Relaxed structures: Mg2Ge2PAs3

In Mg2Ge2PAs3, one Ge atom in 8 was replaced by Si, In or Sn. All runs used one cell of 32 atoms, in which the atoms and the lattice relaxed.

Si substituting for Ge in Mg2Ge2PAs3 (C2), 1 in 8, relaxed in r2SCAN:
32
Lattice="-2.7524 5.9301 5.2076 -2.7502 -5.9284 5.2068 12.3545 -0.0023 -0.0287" pbc="T T T"
Mg 10.457 -0.019 0.688
As 8.447 -1.514 1.413
As 2.336 1.424 1.401
Si 6.655 -0.082 1.954
P 4.859 -1.307 2.584
P -1.373 1.609 2.606
Ge 9.106 -3.026 3.21
Ge 2.962 -0.07 3.215
Ge 9.109 2.867 3.201
As 7.241 1.388 3.706
As 1.118 -1.546 3.779
Mg 5.289 -2.972 4.476
Mg -0.852 -0.005 4.509
Mg 5.306 2.957 4.485
As 3.457 -4.701 5.244
As -2.746 -1.684 5.209
As 3.429 1.27 5.192
As 9.579 4.221 5.172
Mg 1.582 -2.985 5.909
Mg 7.722 0.002 5.869
Mg 1.576 2.974 5.919
As 5.762 -1.543 6.605
As -0.398 1.432 6.642
Ge -2.267 -3.041 7.174
Ge 3.909 -0.078 7.161
Ge -2.267 2.889 7.174
P 2.051 -1.348 7.799
P 8.21 1.631 7.767
Ge 0.194 -0.081 8.453
As -1.672 -1.538 8.991
As 4.513 1.423 8.974
Mg -3.663 -0.005 9.686

Si substituting for Ge in Mg2Ge2PAs3 (C2), 1 in 8, relaxed in PBEsol:
32
Lattice="-2.7527 5.9432 5.2124 -2.7504 -5.9412 5.2114 12.2892 -0.0025 -0.0638" pbc="T T T"
Mg 10.399 -0.019 0.667
As 8.395 -1.522 1.386
As 2.321 1.425 1.387
Si 6.615 -0.083 1.935
P 4.827 -1.305 2.572
P -1.372 1.614 2.609
Ge 9.046 -3.033 3.183
Ge 2.934 -0.069 3.203
Ge 9.051 2.872 3.172
As 7.19 1.39 3.683
As 1.101 -1.553 3.778
Mg 5.243 -2.975 4.451
Mg -0.861 -0.002 4.504
Mg 5.262 2.966 4.46
As 9.51 4.229 5.142
As 3.429 -4.715 5.231
As -2.746 -1.687 5.214
As 3.397 1.273 5.18
Mg 7.667 0.007 5.848
Mg 1.566 -2.992 5.909
Mg 1.559 2.986 5.92
As 5.715 -1.548 6.58
As -0.411 1.435 6.637
Ge 3.87 -0.079 7.147
Ge -2.273 -3.048 7.177
Ge -2.274 2.895 7.177
P 8.144 1.637 7.738
P 2.018 -1.349 7.788
Ge 0.167 -0.082 8.447
As -1.692 -1.544 8.995
As 4.462 1.424 8.961
Mg -3.68 -0.003 9.681

In substituting for Ge in Mg2Ge2PAs3 (C2), 1 in 8, relaxed in r2SCAN:
32
Lattice="-2.7593 5.9151 5.1804 -2.768 -5.9581 5.2249 12.5823 0.0091 0.0617" pbc="T T T"
Mg 10.739 -0.014 0.734
As 8.832 -1.606 1.479
As 2.413 1.436 1.486
In 6.76 -0.088 1.992
P 11.185 1.656 2.629
P 4.739 -1.431 2.678
Ge 9.349 -3.113 3.283
Ge 2.943 -0.118 3.297
Ge 9.336 2.947 3.309
As 1.023 -1.52 3.815
As 7.529 1.496 3.951
Mg -1.002 -0.026 4.433
Mg 5.402 -2.991 4.531
Mg 5.442 2.946 4.516
As 3.475 -4.607 5.115
As 3.532 1.261 5.243
As -2.651 4.265 5.208
As 9.779 -1.745 5.27
Mg 1.61 -2.972 5.906
Mg 1.581 2.902 5.926
Mg 7.928 -0.023 6.013
As -0.432 1.368 6.552
As 5.914 -1.558 6.677
Ge -2.257 -3.076 7.188
Ge 4.034 -0.102 7.209
Ge -2.255 2.861 7.171
P 2.155 -1.371 7.834
P -4.079 1.549 7.863
Ge 0.255 -0.086 8.387
As -1.565 -1.59 9
As 4.669 1.4 9.026
Mg -3.506 -0.045 9.757

In substituting for Ge in Mg2Ge2PAs3 (C2), 1 in 8, relaxed in PBEsol:
32
Lattice="-2.7561 5.9352 5.1894 -2.7605 -5.9628 5.2184 12.508 0.0046 0.0352" pbc="T T T"
Mg 10.683 -0.02 0.719
As 2.403 1.441 1.481
In 6.735 -0.089 1.985
P 11.107 1.665 2.595
P 4.708 -1.426 2.652
Ge 9.285 -3.119 3.259
Ge 2.919 -0.114 3.293
Ge 9.271 2.956 3.291
As 0.995 -1.513 3.808
As 7.471 1.495 3.932
Mg -1.036 -0.016 4.415
Mg 5.364 -2.987 4.505
Mg 5.4 2.957 4.496
As 3.444 -4.617 5.103
As 9.693 -1.748 5.243
As 3.501 1.269 5.231
As -2.639 4.28 5.213
Mg 1.598 -2.961 5.898
Mg 1.56 2.909 5.931
Mg 7.872 -0.006 6.009
As -0.451 1.37 6.539
As 6.019 4.315 6.635
As 5.865 -1.557 6.651
Ge -2.253 -3.072 7.183
Ge 3.998 -0.094 7.196
Ge -2.254 2.878 7.176
P 2.126 -1.363 7.819
P -4.07 1.567 7.877
Ge 0.238 -0.076 8.378
As -1.57 -1.59 8.998
As 4.617 1.408 9.015
Mg -3.492 -0.028 9.758

Sn substituting for Ge in Mg2Ge2PAs3 (C2), 1 in 8, relaxed in r2SCAN:
32
Lattice="-2.7609 5.9485 5.224 -2.7644 -5.9512 5.2252 12.5107 0.0036 0.0267" pbc="T T T"
Mg 10.672 -0.002 0.723
As 2.379 1.436 1.466
Sn 6.763 -0.071 1.993
P 4.742 -1.421 2.65
P 11.119 1.652 2.622
Ge 9.281 -3.098 3.282
Ge 2.934 -0.088 3.287
Ge 9.282 2.952 3.291
As 1.047 -1.528 3.804
As 7.441 1.515 3.931
Mg 5.388 -2.982 4.534
Mg -0.955 -0.007 4.477
Mg 5.376 2.969 4.523
As 3.437 -4.605 5.115
As 3.489 1.27 5.242
As -2.693 4.274 5.237
As 9.725 -1.724 5.251
Mg 1.568 -2.951 5.929
Mg 1.565 2.933 5.932
Mg 7.873 -0.009 6.005
As -0.435 1.407 6.605
As 5.862 -1.54 6.674
As 5.996 4.323 6.652
Ge -2.264 -3.054 7.207
Ge 3.992 -0.076 7.218
Ge -2.264 2.896 7.208
P 2.115 -1.346 7.843
P -4.102 1.597 7.878
Ge 0.224 -0.075 8.42
As -1.612 -1.557 9.019
As 4.617 1.424 9.039
Mg -3.557 -0.005 9.779

Sn substituting for Ge in Mg2Ge2PAs3 (C2), 1 in 8, relaxed in PBEsol:
32
Lattice="-2.7596 5.9588 5.2253 -2.7632 -5.9626 5.2278 12.4491 0.0038 -0.0029" pbc="T T T"
Mg 10.627 -0.001 0.703
As 2.368 1.437 1.46
Sn 6.728 -0.071 1.975
P 4.713 -1.422 2.635
P 11.055 1.659 2.59
Ge 9.225 -3.106 3.257
Ge 2.91 -0.09 3.279
Ge 9.226 2.958 3.266
As 1.027 -1.531 3.801
As 7.392 1.516 3.917
Mg 5.351 -2.986 4.512
Mg -0.976 -0.005 4.462
Mg 5.327 2.976 4.495
As 3.404 -4.613 5.102
As 9.661 -1.73 5.224
As 3.458 1.271 5.231
As -2.684 4.281 5.239
Mg 1.548 -2.951 5.927
Mg 1.544 2.938 5.931
Mg 7.826 -0.008 5.991
As -0.451 1.403 6.594
As 5.957 4.327 6.626
As 5.819 -1.545 6.651
Ge -2.268 -3.062 7.207
Ge 3.958 -0.077 7.203
Ge -2.268 2.899 7.207
P 2.088 -1.346 7.831
P -4.099 1.601 7.884
Ge 0.202 -0.078 8.41
As -1.623 -1.566 9.019
As 4.572 1.422 9.024
Mg -3.556 -0.001 9.776
